Relaxed structures from a DFT study of Ir on Si's site in SiO2 (P3221)

They can include metastable forms and reference structures, such as a clean host or a free molecule. Learned potentials proposed many of the starting structures, and made any amorphous part.

A periodic cell (IrO48Si23, charge -4, atomic moments summing to 0.9 μB), relaxed in r2SCAN:
72
Lattice="-4.9196 -8.521 0 -9.8392 0 0 0 0 -10.8317" pbc="T T T"
Si -3.599 -6.146 -10.809
Si -8.765 -6.411 -10.667
Si -10.851 -1.96 -10.745
Si -6.228 -1.981 -10.638
O -7.318 -3.183 -10.235
O -4.616 -1.874 -10.161
O -12.047 -5.894 -10.072
O -9.423 -1.687 -10.131
O -7.314 -6.115 -10.03
O -4.777 -6.608 -9.812
O -2.105 -2.439 -9.648
O -9.788 -6.902 -9.549
O -6.865 -1.32 -9.145
Si -6.134 -6.439 -8.989
Si -8.297 -2.376 -9.028
Si -3.581 -2.247 -9.013
Si -11.288 -6.703 -8.756
O -9.096 -3.868 -8.665
O -6.494 -7.853 -8.299
O -4.019 -3.623 -8.283
Ir -12.442 -8.388 -7.936
O -6.012 -5.276 -7.869
O -3.465 -1.097 -7.866
O -10.954 -5.423 -7.751
O -8.646 -1.697 -7.578
Si -9.932 -4.256 -7.364
Si -7.44 -8.512 -7.18
Si -5.056 -4.168 -7.16
O -13.665 -7.314 -6.65
O -10.873 -3.138 -6.641
O -5.948 -2.966 -6.597
O -8.34 -7.353 -6.517
O -8.948 -4.811 -6.157
O -1.615 -0.636 -6.014
O -4.227 -4.805 -5.937
O -6.473 -0.355 -5.921
Si -3.694 -6.294 -5.485
Si -10.875 -2.044 -5.476
Si -6.043 -1.777 -5.465
Si -8.493 -6.167 -5.439
O -12.066 -6.013 -4.836
O -4.53 -1.746 -4.788
O -7.076 -5.916 -4.703
O -9.492 -1.838 -4.703
O -9.539 -6.624 -4.299
O -2.073 -2.552 -4.325
O -6.97 -2.455 -4.26
O -4.628 -6.688 -4.173
Si -11.023 -6.408 -3.699
Si -3.52 -2.28 -3.673
Si -8.4 -2.208 -3.584
Si -6.063 -6.387 -3.53
O -4.018 -3.663 -3.017
O -11.418 -7.729 -2.878
O -6.648 -7.718 -2.83
O -8.862 -3.558 -2.801
O -10.941 -5.161 -2.66
O -3.367 -1.178 -2.49
O -8.404 -0.981 -2.529
O -5.991 -5.239 -2.4
Si -12.382 -8.423 -1.774
Si -9.946 -4.228 -1.796
Si -5.013 -4.081 -1.799
Si -2.583 -0.008 -1.72
O -5.801 -2.822 -1.281
O -13.338 -7.268 -1.153
O -10.827 -3.076 -1.102
O -8.552 -7.572 -0.972
O -9.228 -5.129 -0.692
O -4.083 -4.761 -0.661
O -6.573 -0.586 -0.664
O -1.566 -0.603 -0.622

A periodic cell (IrO108Si53, charge -4, atomic moments summing to 0.9 μB), relaxed in r2SCAN:
162
Lattice="7.3794 -4.2605 -10.8317 0 8.521 -10.8317 7.3794 4.2605 10.8317" pbc="T T T"
O 8.593 5.591 -17.566
O 5.702 3.628 -16.923
Si 6.279 2.246 -16.321
O 7.668 2.51 -15.579
O 7.747 6.083 -15.077
Si 8.747 2.017 -14.502
Si 6.285 6.248 -14.457
Si 11.141 6.286 -14.492
O 8.212 0.635 -13.835
O 5.803 4.836 -13.847
O 10.644 4.938 -13.765
O 8.811 3.108 -13.295
O 6.301 7.368 -13.285
O 11.251 7.42 -13.322
Si 7.295 0.039 -12.652
Si 4.797 4.355 -12.653
Si 9.707 4.272 -12.646
O 3.948 5.561 -12.126
O 6.338 1.176 -12.015
O 8.737 5.38 -11.983
O 3.224 7.827 -11.562
O 8.235 -0.559 -11.498
O 5.72 3.674 -11.488
O 10.637 3.665 -11.462
O 8.16 7.889 -11.462
O 13.107 7.895 -11.452
Si 6.234 2.298 -10.854
Si 11.161 2.288 -10.808
Si 8.671 6.5 -10.819
Si 3.561 6.454 -10.664
O 7.689 2.517 -10.181
O 2.492 5.262 -10.191
O 5.185 6.566 -10.222
O 10.144 6.733 -10.198
O 7.605 -2.408 -9.781
O 5.231 1.78 -9.695
O 12.624 6.039 -9.662
O 10.148 1.805 -9.646
O 7.687 6.006 -9.647
O 2.942 7.168 -9.192
Si 6.23 -2.209 -9.012
Si 3.778 2.014 -9.029
Si 8.685 2.019 -9.011
Si 1.507 6.128 -9.045
Si 6.183 6.209 -9.047
Si 11.171 6.271 -9.035
O 10.639 4.903 -8.352
O 13.058 9.184 -8.409
O 8.164 0.652 -8.35
O 5.789 4.816 -8.323
O 8.196 9.109 -8.337
Ir 2.378 8.65 -7.959
O 3.843 3.126 -7.863
O 8.752 3.152 -7.857
O 6.294 7.351 -7.898
O 11.201 7.414 -7.892
O 6.303 -1.103 -7.834
O 1.156 6.827 -7.606
Si 7.242 0.027 -7.168
Si 4.744 4.303 -7.2
Si 9.692 4.283 -7.2
Si 7.189 8.491 -7.224
Si 12.168 8.533 -7.239
O 6.258 1.194 -6.609
O 11.25 1.178 -6.576
O 13.651 5.339 -6.598
O 3.829 5.472 -6.635
O 6.288 9.668 -6.61
O 11.224 9.669 -6.577
O 8.757 5.418 -6.544
O 0.848 3.687 -6.14
O 3.251 -0.62 -6.046
O 10.598 3.646 -6.024
O 5.633 3.661 -5.997
O 8.099 7.886 -6.023
O 8.13 -0.479 -5.93
O 3.4 8.12 -5.942
Si 8.702 -1.986 -5.511
Si 1.318 2.31 -5.478
Si 3.76 6.675 -5.506
Si 3.782 -2.004 -5.401
Si 6.196 2.278 -5.414
Si 11.138 2.258 -5.398
Si 8.677 6.533 -5.373
O 5.24 -1.773 -4.768
O 10.151 -1.7 -4.799
O 2.784 2.491 -4.827
O 7.666 2.509 -4.787
O 5.275 6.596 -4.826
O 10.149 6.808 -4.777
O 12.563 2.521 -4.7
O 10.11 1.735 -4.259
O 2.811 6.026 -4.304
O 12.609 6.025 -4.324
O 10.134 10.286 -4.259
O 5.228 1.754 -4.229
O 7.73 6.011 -4.173
O 5.248 10.31 -4.249
Si 3.752 2.016 -3.622
Si 8.657 2.005 -3.613
Si 13.633 2.029 -3.598
Si 6.221 6.238 -3.603
Si 11.19 6.313 -3.633
Si 8.67 10.548 -3.625
O 3.228 0.646 -2.983
O 10.635 4.939 -2.975
O 8.155 9.175 -2.958
O 13.159 0.635 -2.944
O 8.098 0.687 -2.89
O 5.789 4.879 -2.835
O 3.808 3.182 -2.506
O 8.766 3.164 -2.497
O 6.234 7.446 -2.521
O 11.273 7.421 -2.472
O 8.685 11.732 -2.539
O 13.723 3.146 -2.437
Si 2.304 0 -1.8
Si 7.173 -0.006 -1.754
Si 12.207 -0.009 -1.799
Si 4.759 4.25 -1.758
Si 9.693 4.297 -1.832
Si 7.195 8.54 -1.818
O 1.397 1.197 -1.195
O 11.28 1.158 -1.165
O 6.206 1.072 -1.056
O 3.846 5.427 -1.135
O 8.732 5.38 -1.148
O 6.293 9.681 -1.137
O 10.629 3.646 -0.687
O 8.085 7.814 -0.704
O 5.587 3.547 -0.574
Si 1.366 2.3 0
Si 11.129 2.274 -0.008
Si 8.657 6.513 0.015
Si 6.046 2.167 0.143
Si 6.331 10.797 0.056
O 10.132 6.669 0.632
O 7.541 2.453 0.727
O 2.79 2.572 0.658
O 12.52 2.574 0.729
O 5.229 6.796 0.684
O 7.763 11.052 0.657
O 10.049 1.75 1.073
O 7.67 5.985 1.179
O 5.085 1.667 1.306
Si 8.631 1.978 1.808
Si 6.225 6.251 1.849
Si 3.525 1.802 2.006
O 8.046 8.899 2.17
O 5.682 4.849 2.421
O 10.678 4.879 2.473
O 8.791 3.114 2.95
O 3.751 3.161 2.98
O 6.273 7.291 3.078
Si 7.263 8.54 3.501
Si 4.731 4.235 3.581
Si 9.713 4.26 3.608
O 8.762 5.402 4.23
O 5.706 3.653 4.749
Si 6.212 2.261 5.381
O 7.693 2.476 5.994
O 7.681 6.088 6.519

A periodic cell (IrO48Si23, charge +2, net moment 1 μB), relaxed in HSE06:
72
Lattice="-4.9196 -8.521 0 -9.8392 0 0 0 0 -10.8317" pbc="T T T"
Si -6.057 -1.946 -10.828
O -7.018 -6.029 -10.272
O -9.546 -1.874 -10.332
O -12.006 -6.009 -10.213
O -4.61 -1.705 -10.182
O -9.465 -6.671 -9.71
O -2.156 -2.509 -9.677
O -4.576 -6.764 -9.608
O -7.048 -2.394 -9.597
Si -8.575 -2.305 -9.161
Si -6.08 -6.525 -9.057
Si -10.901 -6.356 -9.138
Si -3.608 -2.24 -9.035
O -11.313 -7.915 -8.507
O -6.585 -7.895 -8.382
O -4.151 -3.622 -8.407
O -9.032 -3.544 -8.281
O -8.708 -0.886 -8.169
O -10.904 -5.375 -7.883
O -6.062 -5.374 -7.919
O -3.546 -1.135 -7.862
Si -5.081 -4.282 -7.285
Ir -12.382 -8.52 -7.224
Si -7.521 -8.519 -7.222
Si -9.992 -4.233 -7.165
O -8.467 -7.374 -6.595
O -5.989 -3.142 -6.558
O -10.965 -3.13 -6.539
O -13.62 -7.637 -6.267
O -4.122 -4.984 -6.176
O -9.065 -4.888 -6.037
O -6.369 -0.594 -5.954
O -1.685 -0.624 -6.048
Si -8.525 -6.275 -5.417
Si -1.158 -1.993 -5.389
Si -3.654 -6.209 -5.287
Si -5.971 -2.151 -5.31
O -11.966 -6.109 -4.853
O -7.071 -6.017 -4.775
O -9.497 -1.745 -4.833
O -4.531 -1.848 -4.744
O -9.529 -6.81 -4.272
O -7.079 -2.475 -4.232
O -2.092 -2.51 -4.178
O -4.62 -6.633 -4.109
Si -10.972 -6.557 -3.622
Si -8.561 -2.239 -3.609
Si -6.136 -6.475 -3.546
Si -3.548 -2.305 -3.53
O -11.542 -7.916 -2.986
O -6.598 -7.894 -2.962
O -9.089 -3.623 -3.005
O -4.138 -3.674 -2.925
O -10.931 -5.415 -2.497
O -8.49 -1.126 -2.453
O -6.104 -5.348 -2.399
O -3.55 -1.154 -2.416
Si -10.02 -4.255 -1.853
Si -12.475 -8.508 -1.806
Si -7.537 -8.516 -1.807
Si -5.112 -4.247 -1.763
O -13.408 -7.365 -1.162
O -8.482 -7.358 -1.211
O -11.016 -3.153 -1.224
O -6.024 -3.081 -1.129
O -9.057 -4.837 -0.685
O -4.194 -4.877 -0.599
O -6.626 -0.581 -0.624
O -1.693 -0.615 -0.639
Si -8.477 -6.214 -0.088
Si -1.22 -2.036 -0.068
Si -3.648 -6.257 -0.002

A periodic cell (IrO48Si23, charge +1), relaxed in HSE06:
72
Lattice="-4.9196 -8.521 0 -9.8392 0 0 0 0 -10.8317" pbc="T T T"
Si -3.641 -6.242 -10.821
Si -6.066 -1.934 -10.817
O -9.522 -1.822 -10.252
O -7.046 -6.058 -10.249
O -12.002 -5.917 -10.241
O -4.595 -1.713 -10.205
O -9.508 -6.723 -9.727
O -2.149 -2.509 -9.674
O -4.583 -6.761 -9.615
O -7.039 -2.381 -9.596
Si -10.954 -6.416 -9.144
Si -6.077 -6.534 -9.045
Si -8.537 -2.205 -9.047
Si -3.607 -2.242 -9.047
O -11.546 -7.914 -8.672
O -6.59 -7.899 -8.369
O -4.158 -3.619 -8.412
O -9.018 -3.567 -8.333
O -8.678 -0.961 -7.963
O -10.88 -5.418 -7.889
O -6.053 -5.376 -7.915
O -3.548 -1.138 -7.873
Si -5.095 -4.26 -7.28
Si -9.964 -4.25 -7.217
Si -2.599 -0.015 -7.215
Ir -12.318 -8.4 -7.108
O -8.463 -7.395 -6.58
O -10.935 -3.153 -6.561
O -6.017 -3.123 -6.579
O -13.751 -7.538 -6.379
O -9.042 -4.895 -6.068
O -4.151 -4.908 -6.131
O -1.712 -0.662 -6.033
O -6.298 -0.577 -5.897
Si -8.525 -6.275 -5.423
Si -10.977 -2.026 -5.404
Si -3.703 -6.222 -5.346
Si -5.972 -2.13 -5.329
O -11.994 -6.159 -4.917
O -7.077 -6.027 -4.765
O -9.497 -1.753 -4.816
O -4.513 -1.916 -4.75
O -9.546 -6.78 -4.28
O -2.07 -2.569 -4.196
O -7.062 -2.486 -4.228
O -4.615 -6.594 -4.097
Si -11.006 -6.532 -3.662
Si -8.54 -2.24 -3.609
Si -6.127 -6.466 -3.54
Si -3.523 -2.348 -3.544
O -11.547 -7.881 -2.983
O -9.064 -3.62 -2.992
O -6.573 -7.888 -2.948
O -4.119 -3.693 -2.896
O -10.97 -5.358 -2.563
O -8.475 -1.115 -2.46
O -6.128 -5.332 -2.397
O -3.497 -1.18 -2.444
Si -10.016 -4.26 -1.861
Si -12.467 -8.493 -1.805
Si -5.13 -4.24 -1.754
Si -2.587 -0.019 -1.805
O -8.472 -7.407 -1.2
O -10.958 -3.14 -1.189
O -13.397 -7.354 -1.15
O -6.033 -3.064 -1.134
O -9.07 -4.906 -0.722
O -6.597 -0.571 -0.652
O -4.235 -4.879 -0.583
O -1.66 -0.625 -0.636
Si -8.5 -6.262 -0.075
Si -11.001 -2.026 -0.023

A periodic cell (IrO48Si23, net moment 3 μB), relaxed in HSE06:
72
Lattice="-4.9196 -8.521 0 -9.8392 0 0 0 0 -10.8317" pbc="T T T"
Si -13.439 -6.288 -10.785
Si -6.092 -1.977 -10.778
O -9.537 -2.001 -10.457
O -7.016 -5.987 -10.287
O -11.961 -6.131 -10.164
O -4.628 -1.747 -10.159
O -9.414 -6.697 -9.714
O -2.169 -2.537 -9.723
O -4.601 -6.674 -9.586
O -7.105 -2.424 -9.597
Si -10.87 -6.596 -9.07
Si -8.633 -2.171 -9.148
Si -6.097 -6.447 -9.039
Si -3.601 -2.261 -9.03
O -11.15 -8.121 -8.548
O -6.593 -7.823 -8.367
O -4.106 -3.633 -8.354
O -8.798 -0.72 -8.411
O -9.108 -3.431 -8.267
O -10.835 -5.469 -7.907
O -6.12 -5.27 -7.932
O -3.487 -1.129 -7.896
Si -7.489 -8.519 -7.221
Si -10.004 -4.268 -7.211
Si -5.086 -4.251 -7.231
Ir -7.521 -0.003 -7.222
O -8.408 -7.388 -6.548
O -11.038 -3.245 -6.516
O -5.917 -3.049 -6.536
O -4.198 -5.088 -6.171
O -9.029 -4.886 -6.084
O -1.675 -0.695 -6.073
O -13.722 -7.798 -6.044
O -6.237 -0.401 -5.89
Si -8.522 -6.259 -5.411
Si -11.016 -2.071 -5.405
Si -5.952 -1.926 -5.37
Si -3.716 -6.352 -5.297
O -12.027 -6.101 -4.85
O -9.52 -1.847 -4.857
O -7.09 -5.986 -4.717
O -4.496 -1.825 -4.726
O -9.549 -6.775 -4.284
O -7.042 -2.394 -4.277
O -2.096 -2.535 -4.159
O -4.618 -6.529 -3.987
Si -11.014 -6.544 -3.667
Si -8.519 -2.233 -3.656
Si -6.139 -6.444 -3.497
Si -3.559 -2.317 -3.525
O -6.601 -7.888 -2.959
O -9.019 -3.61 -2.988
O -11.54 -7.877 -2.942
O -4.16 -3.668 -2.897
O -10.93 -5.383 -2.558
O -8.509 -1.095 -2.513
O -3.535 -1.167 -2.4
O -6.139 -5.353 -2.311
Si -10.015 -4.247 -1.891
Si -7.564 0.001 -1.805
Si -2.608 0 -1.804
Si -5.091 -4.273 -1.721
O -11.063 -3.167 -1.302
O -8.458 -7.355 -1.211
O -13.428 -7.423 -1.099
O -6.005 -3.133 -1.059
O -9.088 -4.856 -0.714
O -6.623 -0.643 -0.666
O -4.099 -4.909 -0.62
O -1.683 -0.633 -0.646
Si -8.481 -6.205 -0.086
Si -1.221 -2.079 -0.113

A periodic cell (IrO48Si23, charge -1, net moment 2 μB), relaxed in HSE06:
72
Lattice="-4.9196 -8.521 0 -9.8392 0 0 0 0 -10.8317" pbc="T T T"
Si -13.426 -6.29 -10.771
Si -6.114 -1.976 -10.747
O -9.52 -2.051 -10.466
O -7.007 -5.967 -10.279
O -11.945 -6.111 -10.178
O -4.63 -1.746 -10.169
O -9.407 -6.68 -9.72
O -2.176 -2.539 -9.742
O -4.596 -6.659 -9.576
O -7.119 -2.403 -9.565
Si -10.876 -6.645 -9.07
Si -8.657 -2.154 -9.102
Si -6.088 -6.428 -9.024
Si -3.602 -2.254 -9.039
O -11.16 -8.158 -8.634
O -6.61 -7.797 -8.368
O -4.106 -3.619 -8.355
O -9.107 -3.495 -8.302
O -8.933 -0.786 -8.33
O -10.837 -5.505 -7.905
O -6.11 -5.249 -7.92
O -3.472 -1.119 -7.915
Si -10.002 -4.3 -7.232
Si -5.083 -4.221 -7.212
Ir -7.52 -0.006 -7.221
Si -2.557 0.001 -7.22
O -8.392 -7.399 -6.527
O -11.028 -3.268 -6.53
O -5.916 -3.016 -6.537
O -13.85 -7.737 -6.117
O -4.194 -5.03 -6.141
O -9.029 -4.901 -6.086
O -1.693 -0.723 -6.07
O -6.239 -0.365 -5.808
Si -8.521 -6.265 -5.402
Si -11.006 -2.094 -5.42
Si -5.955 -1.878 -5.371
Si -3.738 -6.37 -5.342
O -12.039 -6.121 -4.88
O -9.514 -1.866 -4.868
O -7.094 -5.981 -4.7
O -4.486 -1.844 -4.721
O -9.549 -6.773 -4.272
O -7.023 -2.411 -4.264
O -2.084 -2.559 -4.166
O -4.6 -6.474 -3.978
Si -11.033 -6.542 -3.697
Si -8.504 -2.23 -3.671
Si -6.118 -6.427 -3.496
Si -3.546 -2.322 -3.529
O -6.565 -7.879 -2.956
O -9.007 -3.599 -2.986
O -11.539 -7.851 -2.916
O -4.16 -3.647 -2.859
O -10.942 -5.357 -2.606
O -8.516 -1.076 -2.539
O -3.495 -1.16 -2.412
O -6.142 -5.344 -2.299
Si -10.017 -4.249 -1.912
Si -12.49 -8.519 -1.806
Si -2.572 0.001 -1.805
Si -5.095 -4.269 -1.699
O -11.064 -3.172 -1.314
O -8.421 -7.362 -1.201
O -13.436 -7.437 -1.077
O -6.02 -3.156 -1.011
O -9.088 -4.876 -0.748
O -6.625 -0.667 -0.691
O -1.648 -0.639 -0.651
O -4.093 -4.919 -0.617
Si -8.47 -6.202 -0.082
Si -11.039 -2.092 -0.115

A periodic cell (IrO48Si23, charge -2, net moment 1 μB), relaxed in HSE06:
72
Lattice="-4.9196 -8.521 0 -9.8392 0 0 0 0 -10.8317" pbc="T T T"
Si -13.419 -6.302 -10.738
Si -6.119 -1.987 -10.735
O -9.507 -2.181 -10.515
O -7.045 -5.944 -10.268
O -4.627 -1.754 -10.175
O -11.948 -6.143 -10.129
O -2.18 -2.551 -9.758
O -9.426 -6.725 -9.726
O -4.633 -6.579 -9.566
O -7.129 -2.414 -9.57
Si -8.667 -2.072 -9.114
Si -10.883 -6.719 -9.018
Si -6.118 -6.382 -9.01
Si -3.599 -2.256 -9.044
O -11.131 -8.222 -8.595
O -8.975 -0.621 -8.595
O -6.626 -7.755 -8.352
O -4.101 -3.615 -8.35
O -9.116 -3.392 -8.243
O -10.781 -5.509 -7.915
O -6.154 -5.192 -7.918
O -3.451 -1.112 -7.935
Si -7.473 -8.516 -7.218
Si -9.986 -4.286 -7.234
Si -5.088 -4.202 -7.2
Ir -7.57 -0.103 -7.202
O -8.375 -7.402 -6.504
O -11.054 -3.307 -6.506
O -5.871 -2.977 -6.518
O -4.21 -5.084 -6.18
O -13.894 -7.817 -6.056
O -9.006 -4.892 -6.088
O -1.699 -0.748 -6.079
O -6.142 -0.248 -5.753
Si -3.745 -6.427 -5.372
Si -8.516 -6.258 -5.396
Si -11.019 -2.117 -5.418
Si -5.953 -1.776 -5.393
O -12.052 -6.125 -4.901
O -9.531 -1.896 -4.866
O -7.091 -5.978 -4.683
O -4.482 -1.843 -4.708
O -9.538 -6.749 -4.258
O -7.02 -2.37 -4.282
O -2.089 -2.566 -4.155
O -4.588 -6.442 -3.976
Si -11.045 -6.546 -3.729
Si -8.494 -2.216 -3.683
Si -6.101 -6.427 -3.492
Si -3.553 -2.323 -3.524
O -6.546 -7.884 -2.954
O -8.984 -3.579 -2.965
O -11.544 -7.82 -2.889
O -4.164 -3.647 -2.849
O -10.955 -5.333 -2.662
O -8.528 -1.051 -2.558
O -3.478 -1.168 -2.399
O -6.133 -5.359 -2.279
Si -10.029 -4.251 -1.935
Si -12.494 -8.518 -1.799
Si -2.546 -0.011 -1.799
Si -5.079 -4.284 -1.685
O -11.098 -3.186 -1.347
O -8.398 -7.379 -1.196
O -13.442 -7.465 -1.032
O -6.005 -3.185 -0.984
O -9.132 -4.917 -0.771
O -6.614 -0.697 -0.721
O -1.616 -0.656 -0.652
O -4.049 -4.938 -0.636
Si -8.499 -6.22 -0.077
Si -11.028 -2.126 -0.128

A periodic cell (IrO48Si23, charge -3), relaxed in HSE06:
72
Lattice="-4.9196 -8.521 0 -9.8392 0 0 0 0 -10.8317" pbc="T T T"
Si -13.317 -6.256 -10.758
Si -10.933 -1.969 -10.771
Si -8.655 -6.312 -10.696
Si -6.217 -1.947 -10.609
O -7.181 -6.015 -10.125
O -4.621 -1.851 -10.149
O -9.504 -1.768 -10.104
O -11.957 -5.967 -9.982
O -4.683 -6.575 -9.739
O -7.221 -2.947 -9.747
O -2.145 -2.441 -9.649
O -6.684 -0.579 -9.646
O -9.6 -6.775 -9.496
Si -6.087 -6.387 -9.009
Si -8.551 -2.496 -8.951
Si -3.602 -2.215 -8.999
Si -11.093 -6.701 -8.737
O -9.317 -3.908 -8.599
O -6.518 -7.784 -8.323
O -4.014 -3.578 -8.246
Ir -12.127 -8.487 -7.942
O -6.032 -5.229 -7.89
O -3.499 -1.025 -7.903
O -10.992 -5.527 -7.591
O -8.441 -1.718 -7.597
Si -7.487 -8.435 -7.219
Si -10.05 -4.3 -7.23
Si -5.051 -4.168 -7.157
O -13.444 -7.415 -6.715
O -8.376 -7.274 -6.55
O -10.983 -3.126 -6.621
O -5.903 -2.963 -6.539
O -8.996 -4.763 -6.067
O -1.705 -0.608 -6.052
O -6.483 -0.334 -6.096
O -4.243 -4.913 -5.997
Si -13.499 -6.383 -5.551
Si -1.247 -2.029 -5.457
Si -6.126 -1.74 -5.488
Si -8.521 -6.151 -5.406
O -12.098 -5.993 -4.805
O -7.107 -5.919 -4.672
O -9.698 -1.862 -4.709
O -4.719 -1.573 -4.665
O -2.321 -2.517 -4.356
O -7.153 -2.323 -4.35
O -4.672 -6.835 -4.319
O -9.579 -6.65 -4.302
Si -11.051 -6.409 -3.684
Si -6.048 -6.491 -3.584
Si -8.566 -2.155 -3.628
Si -3.709 -2.198 -3.599
O -4.244 -3.557 -2.954
O -6.665 -7.828 -2.914
O -11.506 -7.738 -2.924
O -8.909 -3.518 -2.816
O -10.923 -5.201 -2.612
O -8.602 -0.899 -2.621
O -5.891 -5.437 -2.384
O -3.462 -1.153 -2.396
Si -9.96 -4.207 -1.797
Si -7.479 -0.026 -1.85
Si -7.517 -8.506 -1.725
Si -5 -4.258 -1.7
O -10.881 -3.072 -1.125
O -6.509 -1.035 -1.131
O -8.508 -7.467 -1.005
O -13.203 -7.508 -0.934
O -3.841 -4.957 -0.805
O -5.89 -3.307 -0.846
O -9.174 -5.008 -0.657
O -1.592 -0.585 -0.615

A periodic cell (IrO48Si23, charge -4, net moment 1 μB), relaxed in HSE06:
72
Lattice="-4.9196 -8.521 0 -9.8392 0 0 0 0 -10.8317" pbc="T T T"
Si -8.56 -6.381 -10.771
Si -5.955 -2.011 -10.734
O -9.432 -2.029 -10.327
O -11.908 -5.994 -10.125
O -7.161 -5.932 -10.132
O -4.521 -1.705 -10.058
O -4.662 -6.438 -9.887
O -2.106 -2.673 -9.757
O -9.56 -6.937 -9.664
O -7.02 -2.583 -9.709
Si -6.027 -6.352 -9.041
Si -3.43 -2.197 -8.959
Si -11.022 -6.728 -8.938
Si -8.454 -2.172 -8.936
O -11.629 -8.096 -8.509
O -6.361 -7.782 -8.478
O -8.999 -3.666 -8.394
O -4 -3.519 -8.239
O -5.948 -5.192 -7.926
O -3.096 -1.05 -7.93
O -10.773 -5.551 -7.831
Ir -8.453 -0.359 -7.673
Si -9.912 -4.313 -7.238
Si -5.057 -4.089 -7.155
Si -2.035 -0.058 -7.107
O -13.659 -6.943 -6.888
O -0.495 -0.821 -6.868
O -7.909 -7.23 -6.694
O -6.043 -2.939 -6.653
O -10.887 -3.253 -6.54
O -8.937 -4.909 -6.074
O -4.263 -4.655 -5.866
O -6.89 -0.518 -5.866
Si -3.7 -6.167 -5.556
Si -8.403 -6.315 -5.499
Si -1.11 -1.917 -5.537
O -2.261 -0.716 -5.549
Si -6.187 -1.836 -5.447
O -12.067 -6.061 -4.868
O -4.679 -1.724 -4.818
O -9.579 -6.936 -4.56
O -9.591 -1.818 -4.615
O -7.166 -5.982 -4.506
O -2.086 -2.728 -4.351
O -4.625 -6.721 -4.31
O -7.047 -2.608 -4.257
Si -10.983 -6.615 -3.841
Si -3.511 -2.222 -3.836
Si -8.472 -2.297 -3.602
Si -5.996 -6.479 -3.534
O -4.119 -3.53 -3.073
O -11.435 -7.917 -2.995
O -8.884 -3.678 -2.86
O -6.38 -7.853 -2.8
O -10.784 -5.468 -2.709
O -3.383 -1.098 -2.641
O -5.837 -5.371 -2.37
O -8.345 -1.169 -2.431
Si -9.949 -4.377 -1.891
Si -4.861 -4.201 -1.85
Si -2.481 -0.077 -1.811
Si -7.391 -0.041 -1.81
O -10.939 -3.28 -1.26
O -8.342 -7.513 -1.082
O -13.218 -7.426 -1.111
O -5.748 -3.148 -1.038
O -3.745 -4.844 -0.88
O -9.161 -5.093 -0.69
O -1.607 -0.808 -0.681
O -6.416 -0.675 -0.697
Si -13.29 -6.197 -0.055
Si -10.902 -2.195 -0.054

A periodic cell (IrO48Si23, charge -5), relaxed in HSE06:
72
Lattice="-4.9196 -8.521 0 -9.8392 0 0 0 0 -10.8317" pbc="T T T"
Si -6.188 -2.082 -10.828
Si -8.646 -6.264 -10.712
Si -13.175 -6.358 -10.553
O -7.047 -0.523 -10.531
O -9.55 -2.26 -10.323
O -11.754 -5.484 -10.187
O -4.727 -1.685 -10.112
O -7.307 -5.835 -9.961
O -4.798 -6.096 -9.773
O -2.258 -2.503 -9.714
O -9.632 -6.831 -9.601
O -7.123 -2.809 -9.645
Si -11.168 -6.484 -9.015
Si -8.561 -2.44 -9.019
Si -3.675 -2.15 -9.023
Si -6.113 -6.177 -8.933
Ir -12.645 -8.041 -8.776
O -6.461 -7.638 -8.292
O -9.044 -3.833 -8.292
O -4.119 -3.436 -8.171
O -8.762 -1.248 -8.035
O -3.403 -0.938 -7.986
O -10.886 -5.527 -7.677
O -6.11 -5.115 -7.713
Si -7.39 -8.402 -7.23
O -13.478 -7.106 -7.078
Si -9.987 -4.347 -7.117
Si -5.097 -4.049 -7.032
O -8.335 -7.332 -6.494
O -10.9 -3.163 -6.491
O -5.971 -2.871 -6.405
O -1.62 -0.643 -6.092
O -9.091 -4.898 -5.881
O -4.186 -4.804 -5.933
Si -13.501 -6.376 -5.705
O -6.62 -0.292 -5.638
Si -10.977 -2.004 -5.371
Si -8.594 -6.305 -5.284
Si -6.151 -1.695 -5.245
O -12.173 -6.213 -4.769
O -4.777 -6.933 -4.606
O -9.588 -1.772 -4.633
O -4.63 -1.662 -4.604
O -7.211 -6.018 -4.525
O -9.652 -6.918 -4.257
O -2.212 -2.448 -4.253
O -7.12 -2.462 -4.151
Si -11.137 -6.664 -3.621
Si -5.982 -6.566 -3.623
Si -3.632 -2.201 -3.503
Si -8.522 -2.136 -3.451
O -6.486 -7.921 -2.892
O -10.931 -5.295 -2.751
O -9.008 -3.544 -2.799
O -4.148 -3.536 -2.829
O -11.473 -7.813 -2.589
O -5.73 -5.49 -2.478
O -8.601 -0.976 -2.352
O -3.409 -1.102 -2.341
Si -10.087 -4.286 -1.864
Si -7.382 -8.513 -1.697
Si -4.827 -4.411 -1.631
O -6.34 -1.516 -1.546
Si -7.406 -0.195 -1.416
O -11.114 -3.179 -1.281
O -8.281 -7.388 -0.997
O -13.312 -7.474 -0.934
O -3.652 -5.097 -0.86
O -9.238 -5.021 -0.709
O -5.75 -3.62 -0.62
O -1.531 -0.672 -0.574
Si -11.03 -2.162 -0.034
